Hexagonal ScAgGa from first principles

The starting structure is a calculated one from the Alexandria database (agm001266446).

We optimised the atoms and lattice with plane-wave PBEsol, keeping the symmetry. For comparison we relaxed it with the hybrid HSE06.

Computing times, on virtual CPUs of a shared AMD EPYC server
Method | k-points | One run
PBEsol | 9×9×11 | 20 s on 1 CPU
r2SCAN | 9×9×11 | 31 s on 1 CPU
HSE06 | 7×7×9 | 48 s on 2 CPUs
One run is the wall time to compute the 3-atom cell from scratch, at fixed geometry with those k-points, plus any analysis of its bands, orbitals and charges, which differs between methods.

The plasma energy is the unscreened one, from the bands' slopes on the Fermi surface, which was sampled on a fine grid of its own, and not on the k-mesh. It is not the plasmon's energy, which is shifted by transitions between bands. Among metals that have been measured, Drude fits to optical data mostly come within 10% of such values for simple and noble metals. They are up to about 40% lower for transition metals and their compounds, and lower still for strongly correlated ones. The mean over directions is a root mean square, and can be far from the value in any one direction: here the values in the basal plane and along c differ by a factor of up to 1.6. The product ρλ of resistivity and mean free path follows from the Fermi surface alone, which was sampled on a fine grid of its own, and not on the k-mesh. It assumes one mean free path λ for all electrons, and gives neither ρ nor λ by itself. The smaller it is, the less resistivity a thin film's or wire's surfaces add. As a guide to real films it is rough: among metals that have been measured, fits to resistivity against thickness match it for some, and are larger for most, at times tenfold. The mean over directions is a harmonic one, and can be far from the value in any one direction: here the values in the basal plane and along c differ by a factor of up to 2.6. HSE06 tends to make a metal's bands too wide and its moments too large, so a GGA is often nearer to measurement.

The crystal is hexagonal (P-6m2). Its primitive cell in POSCAR format:
ScAgGa
1.0
4.4427 0 0
-2.2213 3.8475 0
0 0 3.1399
Sc Ga Ag
1 1 1
Direct
0 0 0
0.6667 0.3333 0.5
0.3333 0.6667 0.5

Property | Method and value
Formation energy (eV/atom) | PBEsol gives −0.493, HSE06 gives −0.478
Volume per atom (Å³) | PBEsol gives 17.89, HSE06 gives 18.61
Drude plasma energy (mean over directions), in eV | PBEsol gives 5.16
Resistivity times mean free path, ρλ (mean over directions), in 10⁻¹⁶ Ω m² | PBEsol gives 10.1

It has no band gap in PBEsol, and the states at the Fermi level are mainly Sc d. It has none in HSE06 either.

At 0 K, PBEsol finds an imaginary vibration in a supercell of 192 atoms, which may only come from too few k-points, though HSE06 finds no imaginary vibration at the zone centre.